Relaxed structures: Zr3Ta2AlC2

In Zr3Ta2AlC2, one Al atom in 4 was replaced by Zn, Ga or Cd. All runs used one cell of 32 atoms, in which the atoms and the lattice relaxed.

Zr3Ta2AlC2 (P3m1), relaxed in HSE06:
{"group": "P3m1", "cell": {"a": 3.185, "c": 15.008}, "sites": [["Al", "1c", "2/3", "1/3", 0.7404], ["C", "1b", "1/3", "2/3", 0.5129], ["C", "1b", "1/3", "2/3", 0.9858], ["Ta", "1a", 0, 0, 0.5937], ["Ta", "1c", "2/3", "1/3", 0.4325], ["Zr", "1a", 0, 0, 0.2603], ["Zr", "1a", 0, 0, 0.9003], ["Zr", "1c", "2/3", "1/3", 0.0743]]}

Zr3Ta2AlC2 (P3m1), relaxed in HISS:
{"group": "P3m1", "cell": {"a": 3.183, "c": 14.981}, "sites": [["Al", "1b", "1/3", "2/3", 0.2599], ["C", "1a", 0, 0, 0.0146], ["C", "1a", 0, 0, 0.4869], ["Ta", "1b", "1/3", "2/3", 0.5675], ["Ta", "1c", "2/3", "1/3", 0.4062], ["Zr", "1b", "1/3", "2/3", 0.9259], ["Zr", "1c", "2/3", "1/3", 0.0998], ["Zr", "1c", "2/3", "1/3", 0.7394]]}

Zn substituting for Al in Zr3Ta2AlC2 (P3m1), 1 in 4, relaxed in r2SCAN:
{"group": "P3m1", "cell": {"a": 6.398, "c": 14.978}, "sites": [["Al", "3d", 0.0023, 0.5011, 0.7397], ["C", "1b", "1/3", "2/3", 0.5142], ["C", "1b", "1/3", "2/3", 0.9851], ["C", "3d", 0.3333, 0.1667, 0.9854], ["C", "3d", 0.3338, 0.1669, 0.5133], ["Ta", "1a", 0, 0, 0.4325], ["Ta", "1c", "2/3", "1/3", 0.594], ["Ta", "3d", 0.0002, 0.5001, 0.4325], ["Ta", "3d", 0.166, 0.332, 0.5935], ["Zn", "1a", 0, 0, 0.7412], ["Zr", "1a", 0, 0, 0.075], ["Zr", "1c", "2/3", "1/3", 0.2608], ["Zr", "1c", "2/3", "1/3", 0.8997], ["Zr", "3d", 0.0001, 0.5, 0.0752], ["Zr", "3d", 0.1665, 0.333, 0.8993], ["Zr", "3d", 0.1665, 0.3331, 0.2604]]}

Zn substituting for Al in Zr3Ta2AlC2 (P3m1), 1 in 4, relaxed in PBEsol:
{"group": "P3m1", "cell": {"a": 6.341, "c": 14.891}, "sites": [["Al", "3d", 0.0001, 0.5, 0.7404], ["C", "1b", "1/3", "2/3", 0.5135], ["C", "1b", "1/3", "2/3", 0.9858], ["C", "3d", 0.3332, 0.1666, 0.9864], ["C", "3d", 0.3336, 0.1668, 0.5126], ["Ta", "1a", 0, 0, 0.432], ["Ta", "1c", "2/3", "1/3", 0.5931], ["Ta", "3d", 0.0004, 0.5002, 0.432], ["Ta", "3d", 0.166, 0.3321, 0.593], ["Zn", "1a", 0, 0, 0.7411], ["Zr", "1a", 0, 0, 0.0754], ["Zr", "1c", "2/3", "1/3", 0.2602], ["Zr", "1c", "2/3", "1/3", 0.9004], ["Zr", "3d", 0.0002, 0.5001, 0.0756], ["Zr", "3d", 0.1664, 0.3328, 0.8997], ["Zr", "3d", 0.1666, 0.3332, 0.2599]]}

Zn substituting for Al in Zr3Ta2AlC2 (P3m1), 1 in 4, relaxed in HSE06:
{"group": "P3m1", "cell": {"a": 6.379, "c": 14.976}, "sites": [["Al", "3d", 0.0024, 0.5012, 0.74], ["C", "1b", "1/3", "2/3", 0.5138], ["C", "1b", "1/3", "2/3", 0.9853], ["C", "3d", 0.3334, 0.1667, 0.9855], ["C", "3d", 0.3338, 0.1669, 0.513], ["Ta", "1a", 0, 0, 0.4323], ["Ta", "1c", "2/3", "1/3", 0.5938], ["Ta", "3d", 0.0001, 0.5, 0.4324], ["Ta", "3d", 0.1661, 0.3322, 0.5931], ["Zn", "1a", 0, 0, 0.7419], ["Zr", "1a", 0, 0, 0.0747], ["Zr", "1c", "2/3", "1/3", 0.2604], ["Zr", "1c", "2/3", "1/3", 0.9007], ["Zr", "3d", 0.1663, 0.3326, 0.2597], ["Zr", "3d", 0.1666, 0.3331, 0.9005], ["Zr", "3d", 0.5, 0, 0.0749]]}

Ga substituting for Al in Zr3Ta2AlC2 (P3m1), 1 in 4, relaxed in r2SCAN:
{"group": "P3m1", "cell": {"a": 6.395, "c": 14.973}, "sites": [["Al", "3d", 0.5001, 0.0002, 0.74], ["C", "1b", "1/3", "2/3", 0.5139], ["C", "1b", "1/3", "2/3", 0.985], ["C", "3d", 0.3331, 0.1665, 0.9851], ["C", "3d", 0.3331, 0.1666, 0.5135], ["Ga", "1a", 0, 0, 0.741], ["Ta", "1a", 0, 0, 0.4329], ["Ta", "1c", "2/3", "1/3", 0.594], ["Ta", "3d", 0.0002, 0.5001, 0.4329], ["Ta", "3d", 0.1665, 0.3329, 0.5944], ["Zr", "1a", 0, 0, 0.0745], ["Zr", "1c", "2/3", "1/3", 0.2606], ["Zr", "1c", "2/3", "1/3", 0.8993], ["Zr", "3d", 0.0003, 0.5002, 0.0746], ["Zr", "3d", 0.1667, 0.3333, 0.8985], ["Zr", "3d", 0.1667, 0.3334, 0.2607]]}

Ga substituting for Al in Zr3Ta2AlC2 (P3m1), 1 in 4, relaxed in PBEsol:
{"group": "P3m1", "cell": {"a": 6.34, "c": 14.881}, "sites": [["Al", "3d", 0.5004, 0.0008, 0.7406], ["C", "1b", "1/3", "2/3", 0.5132], ["C", "1b", "1/3", "2/3", 0.9859], ["C", "3d", 0.3331, 0.1665, 0.9861], ["C", "3d", 0.3331, 0.1666, 0.5128], ["Ga", "1a", 0, 0, 0.7413], ["Ta", "1a", 0, 0, 0.4322], ["Ta", "1c", "2/3", "1/3", 0.5933], ["Ta", "3d", 0.0003, 0.5001, 0.4323], ["Ta", "3d", 0.1664, 0.3329, 0.5937], ["Zr", "1a", 0, 0, 0.0751], ["Zr", "1c", "2/3", "1/3", 0.26], ["Zr", "1c", "2/3", "1/3", 0.8999], ["Zr", "3d", 0.0003, 0.5002, 0.0751], ["Zr", "3d", 0.1666, 0.3331, 0.899], ["Zr", "3d", 0.1667, 0.3334, 0.2601]]}

Ga substituting for Al in Zr3Ta2AlC2 (P3m1), 1 in 4, relaxed in HSE06:
{"group": "P3m1", "cell": {"a": 6.376, "c": 14.963}, "sites": [["Al", "3d", 0.5001, 0.0003, 0.7403], ["C", "1b", "1/3", "2/3", 0.5138], ["C", "1b", "1/3", "2/3", 0.985], ["C", "3d", 0.3331, 0.1666, 0.9851], ["C", "3d", 0.3332, 0.1666, 0.5134], ["Ga", "1a", 0, 0, 0.7413], ["Ta", "1a", 0, 0, 0.4329], ["Ta", "1c", "2/3", "1/3", 0.594], ["Ta", "3d", 0.0002, 0.5001, 0.4329], ["Ta", "3d", 0.1665, 0.333, 0.5943], ["Zr", "1a", 0, 0, 0.0739], ["Zr", "1c", "2/3", "1/3", 0.2601], ["Zr", "1c", "2/3", "1/3", 0.9001], ["Zr", "3d", 0.0003, 0.5001, 0.074], ["Zr", "3d", 0.1667, 0.3334, 0.8994], ["Zr", "3d", 0.1668, 0.3336, 0.2602]]}

Cd substituting for Al in Zr3Ta2AlC2 (P3m1), 1 in 4, relaxed in r2SCAN:
{"group": "P3m1", "cell": {"a": 6.405, "c": 15.082}, "sites": [["Al", "3d", 0.0072, 0.5036, 0.739], ["C", "1b", "1/3", "2/3", 0.5118], ["C", "1b", "1/3", "2/3", 0.988], ["C", "3d", 0.334, 0.167, 0.9868], ["C", "3d", 0.3346, 0.1673, 0.5116], ["Cd", "1a", 0, 0, 0.7431], ["Ta", "1a", 0, 0, 0.4314], ["Ta", "1c", "2/3", "1/3", 0.5927], ["Ta", "3d", 0.167, 0.3339, 0.5901], ["Ta", "3d", 0.5004, 0.0009, 0.4313], ["Zr", "1a", 0, 0, 0.0761], ["Zr", "1c", "2/3", "1/3", 0.2607], ["Zr", "1c", "2/3", "1/3", 0.9007], ["Zr", "3d", 0.1661, 0.3322, 0.2602], ["Zr", "3d", 0.1678, 0.3356, 0.9029], ["Zr", "3d", 0.5004, 0.0009, 0.0767]]}

Cd substituting for Al in Zr3Ta2AlC2 (P3m1), 1 in 4, relaxed in PBEsol:
{"group": "P3m1", "cell": {"a": 6.348, "c": 14.991}, "sites": [["Al", "3d", 0.0036, 0.5018, 0.7398], ["C", "1b", "1/3", "2/3", 0.511], ["C", "1b", "1/3", "2/3", 0.9888], ["C", "3d", 0.3339, 0.1669, 0.9878], ["C", "3d", 0.3344, 0.1672, 0.511], ["Cd", "1a", 0, 0, 0.7429], ["Ta", "1a", 0, 0, 0.4311], ["Ta", "1c", "2/3", "1/3", 0.5917], ["Ta", "3d", 0.1671, 0.3341, 0.5897], ["Ta", "3d", 0.5003, 0.0007, 0.4307], ["Zr", "1a", 0, 0, 0.0765], ["Zr", "1c", "2/3", "1/3", 0.2599], ["Zr", "1c", "2/3", "1/3", 0.9015], ["Zr", "3d", 0.1662, 0.3323, 0.2597], ["Zr", "3d", 0.1677, 0.3353, 0.9031], ["Zr", "3d", 0.5003, 0.0007, 0.077]]}

Cd substituting for Al in Zr3Ta2AlC2 (P3m1), 1 in 4, relaxed in HSE06:
{"group": "P3m1", "cell": {"a": 6.386, "c": 15.074}, "sites": [["Al", "3d", 0.006, 0.503, 0.7393], ["C", "1b", "1/3", "2/3", 0.5116], ["C", "1b", "1/3", "2/3", 0.9879], ["C", "3d", 0.3339, 0.167, 0.9868], ["C", "3d", 0.3345, 0.1672, 0.5114], ["Cd", "1a", 0, 0, 0.7436], ["Ta", "1a", 0, 0, 0.4314], ["Ta", "1c", "2/3", "1/3", 0.5925], ["Ta", "3d", 0.1669, 0.3339, 0.59], ["Ta", "3d", 0.5005, 0.0009, 0.4311], ["Zr", "1a", 0, 0, 0.0758], ["Zr", "1c", "2/3", "1/3", 0.2602], ["Zr", "1c", "2/3", "1/3", 0.9018], ["Zr", "3d", 0.166, 0.3319, 0.2594], ["Zr", "3d", 0.1677, 0.3355, 0.9038], ["Zr", "3d", 0.5004, 0.0008, 0.0764]]}

Cd substituting for Al in Zr3Ta2AlC2 (P3m1), 1 in 4, relaxed in HISS:
{"group": "P3m1", "cell": {"a": 6.381, "c": 15.046}, "sites": [["Al", "3d", 0.0063, 0.5032, 0.7391], ["C", "1b", "1/3", "2/3", 0.5119], ["C", "1b", "1/3", "2/3", 0.9875], ["C", "3d", 0.3339, 0.167, 0.9864], ["C", "3d", 0.3346, 0.1673, 0.5116], ["Cd", "1a", 0, 0, 0.7435], ["Ta", "1a", 0, 0, 0.4315], ["Ta", "1c", "2/3", "1/3", 0.5926], ["Ta", "3d", 0.1669, 0.3338, 0.5902], ["Ta", "3d", 0.5005, 0.001, 0.4312], ["Zr", "1a", 0, 0, 0.0757], ["Zr", "1c", "2/3", "1/3", 0.2605], ["Zr", "1c", "2/3", "1/3", 0.9018], ["Zr", "3d", 0.166, 0.332, 0.2598], ["Zr", "3d", 0.1677, 0.3355, 0.9038], ["Zr", "3d", 0.5004, 0.0008, 0.0763]]}
